Relaxed structures: AgTlSe2

Biaxial strain was applied to AgTlSe2 in the (11-20) plane. Positive strain is tensile. The atoms and the rest of the lattice relaxed, so that the only stress is the imposed one.

AgTlSe2 (R-3m), relaxed in WC (GPAW):
{"group": "R-3m", "cell": {"a": 4.015, "c": 19.405}, "sites": [["Ag", "3a", 0, 0, 0], ["Se", "6c", 0, 0, 0.2591], ["Tl", "3b", 0, 0, 0.5]]}

AgTlSe2 (R-3m), relaxed in mBEEF (VASP):
{"group": "R-3m", "cell": {"a": 4.062, "c": 19.712}, "sites": [["Ag", "3a", 0, 0, 0], ["Se", "6c", 0, 0, 0.2565], ["Tl", "3b", 0, 0, 0.5]]}

AgTlSe2 (R-3m), relaxed in HISS (our DFT code):
{"group": "R-3m", "cell": {"a": 4.014, "c": 19.926}, "sites": [["Ag", "3a", 0, 0, 0], ["Se", "6c", 0, 0, 0.2487], ["Tl", "3b", 0, 0, 0.5]]}

AgTlSe2 (R-3m), relaxed in HSE06 (our DFT code):
{"group": "R-3m", "cell": {"a": 4.04, "c": 19.726}, "sites": [["Ag", "3a", 0, 0, 0], ["Se", "6c", 0, 0, 0.2528], ["Tl", "3b", 0, 0, 0.5]]}

AgTlSe2 (R-3m), -1.2% biaxial strain in the (11-20) plane, relaxed in PBEsol (our DFT code):
{"group": "C2/m", "cell": {"a": 6.867, "b": 4.065, "c": 6.786, "beta": 109.71}, "sites": [["Ag", "2a", 0, 0, 0], ["Se", "4i", 0.2411, 0.5, 0.2216], ["Tl", "2d", 0, 0.5, 0.5]]}

AgTlSe2 (R-3m), -1.2% biaxial strain in the (11-20) plane, relaxed in r2SCAN (our DFT code):
{"group": "C2/m", "cell": {"a": 6.944, "b": 4.112, "c": 6.875, "beta": 109.68}, "sites": [["Ag", "2a", 0, 0, 0], ["Se", "4i", 0.2443, 0.5, 0.2303], ["Tl", "2d", 0, 0.5, 0.5]]}

AgTlSe2 (R-3m), -1.2% biaxial strain in the (11-20) plane, relaxed in mBEEF (VASP):
{"group": "C2/m", "cell": {"a": 6.951, "b": 4.116, "c": 6.892, "beta": 109.65}, "sites": [["Ag", "2a", 0, 0, 0], ["Se", "4i", 0.2448, 0.5, 0.2298], ["Tl", "2d", 0, 0.5, 0.5]]}

AgTlSe2 (R-3m), -1.2% biaxial strain in the (11-20) plane, relaxed in HSE06 (our DFT code) (doubtful: the cells may differ in a second way, such as a distortion that only some of them made, so their differences needn't come from the stated change):
{"group": "C2/m", "cell": {"a": 6.914, "b": 4.18, "c": 6.889, "beta": 109.54}, "sites": [["Ag", "2a", 0, 0, 0], ["Se", "4i", 0.2185, 0.5, 0.2463], ["Tl", "2d", 0, 0.5, 0.5]]}

AgTlSe2 (R-3m), +1.2% biaxial strain in the (11-20) plane, relaxed in PBEsol (our DFT code):
{"group": "C2/m", "cell": {"a": 7.034, "b": 3.962, "c": 6.951, "beta": 109.71}, "sites": [["Ag", "2a", 0, 0, 0], ["Se", "4i", 0.2387, 0.5, 0.2206], ["Tl", "2d", 0, 0.5, 0.5]]}

AgTlSe2 (R-3m), +1.2% biaxial strain in the (11-20) plane, relaxed in r2SCAN (our DFT code):
{"group": "C2/m", "cell": {"a": 7.113, "b": 4.005, "c": 7.042, "beta": 109.68}, "sites": [["Ag", "2a", 0, 0, 0], ["Se", "4i", 0.2415, 0.5, 0.231], ["Tl", "2d", 0, 0.5, 0.5]]}

AgTlSe2 (R-3m), +1.2% biaxial strain in the (11-20) plane, relaxed in mBEEF (VASP):
{"group": "C2/m", "cell": {"a": 7.119, "b": 4.014, "c": 7.059, "beta": 109.65}, "sites": [["Ag", "2a", 0, 0, 0], ["Se", "4i", 0.2305, 0.5, 0.2321], ["Tl", "2d", 0, 0.5, 0.5]]}

AgTlSe2 (R-3m), +1.2% biaxial strain in the (11-20) plane, relaxed in HSE06 (our DFT code):
{"group": "C2/m", "cell": {"a": 7.082, "b": 3.99, "c": 7.057, "beta": 109.54}, "sites": [["Ag", "2a", 0, 0, 0], ["Se", "4i", 0.2489, 0.5, 0.2439], ["Tl", "2d", 0, 0.5, 0.5]]}

AgTlSe2 (R-3m), +2.4% biaxial strain in the (11-20) plane, relaxed in PBEsol (our DFT code):
{"group": "C2/m", "cell": {"a": 7.118, "b": 3.911, "c": 7.034, "beta": 109.71}, "sites": [["Ag", "2a", 0, 0, 0], ["Se", "4i", 0.2346, 0.5, 0.2198], ["Tl", "2d", 0, 0.5, 0.5]]}

AgTlSe2 (R-3m), +2.4% biaxial strain in the (11-20) plane, relaxed in WC (GPAW):
{"group": "C2/m", "cell": {"a": 7.12, "b": 3.913, "c": 7.036, "beta": 109.72}, "sites": [["Ag", "2a", 0, 0, 0], ["Se", "4i", 0.2356, 0.5, 0.2216], ["Tl", "2d", 0, 0.5, 0.5]]}

AgTlSe2 (R-3m), +2.4% biaxial strain in the (11-20) plane, relaxed in r2SCAN (our DFT code):
{"group": "C2/m", "cell": {"a": 7.197, "b": 3.955, "c": 7.125, "beta": 109.68}, "sites": [["Ag", "2a", 0, 0, 0], ["Se", "4i", 0.2347, 0.5, 0.2314], ["Tl", "2d", 0, 0.5, 0.5]]}

AgTlSe2 (R-3m), +2.4% biaxial strain in the (11-20) plane, relaxed in mBEEF (VASP):
{"group": "C2/m", "cell": {"a": 7.204, "b": 3.968, "c": 7.143, "beta": 109.65}, "sites": [["Ag", "2a", 0, 0, 0], ["Se", "4i", 0.2232, 0.5, 0.2327], ["Tl", "2d", 0, 0.5, 0.5]]}

AgTlSe2 (R-3m), +2.4% biaxial strain in the (11-20) plane, relaxed in HISS (our DFT code) (doubtful: the cells may differ in a second way, such as a distortion that only some of them made, so their differences needn't come from the stated change):
{"group": "C2/m", "cell": {"a": 7.12, "b": 4.092, "c": 7.203, "beta": 109.24}, "sites": [["Ag", "2a", 0, 0, 0], ["Se", "4i", 0.2004, 0.5, 0.257], ["Tl", "2d", 0, 0.5, 0.5]]}

AgTlSe2 (R-3m), +2.4% biaxial strain in the (11-20) plane, relaxed in HSE06 (our DFT code) (doubtful: the cells may differ in a second way, such as a distortion that only some of them made, so their differences needn't come from the stated change):
{"group": "C2/m", "cell": {"a": 7.166, "b": 4.075, "c": 7.14, "beta": 109.54}, "sites": [["Ag", "2a", 0, 0, 0], ["Se", "4i", 0.2075, 0.5, 0.252], ["Tl", "2d", 0, 0.5, 0.5]]}

AgTlSe2 (R-3m), +2.4% biaxial strain in the (11-20) plane, other dimensions held, relaxed in PBEsol (our DFT code):
{"group": "C2/m", "cell": {"a": 7.118, "b": 4.013, "c": 7.034, "beta": 109.71}, "sites": [["Ag", "2a", 0, 0, 0], ["Se", "4i", 0.2355, 0.5, 0.2176], ["Tl", "2d", 0, 0.5, 0.5]]}

AgTlSe2 (R-3m), +2.4% biaxial strain in the (11-20) plane, other dimensions held, relaxed in r2SCAN (our DFT code):
{"group": "C2/m", "cell": {"a": 7.197, "b": 4.058, "c": 7.125, "beta": 109.68}, "sites": [["Ag", "2a", 0, 0, 0], ["Se", "4i", 0.2332, 0.5, 0.23], ["Tl", "2d", 0, 0.5, 0.5]]}

AgTlSe2 (R-3m), +2.4% biaxial strain in the (11-20) plane, other dimensions held, relaxed in mBEEF (VASP):
{"group": "C2/m", "cell": {"a": 7.204, "b": 4.062, "c": 7.143, "beta": 109.65}, "sites": [["Ag", "2a", 0, 0, 0], ["Se", "4i", 0.2129, 0.5, 0.2388], ["Tl", "2d", 0, 0.5, 0.5]]}

AgTlSe2 (R-3m), +2.4% biaxial strain in the (11-20) plane, other dimensions held, relaxed in HSE06 (our DFT code) (doubtful: the cells may differ in a second way, such as a distortion that only some of them made, so their differences needn't come from the stated change):
{"group": "C2/m", "cell": {"a": 7.166, "b": 4.04, "c": 7.14, "beta": 109.54}, "sites": [["Ag", "2a", 0, 0, 0], ["Se", "4i", 0.209, 0.5, 0.2519], ["Tl", "2d", 0, 0.5, 0.5]]}
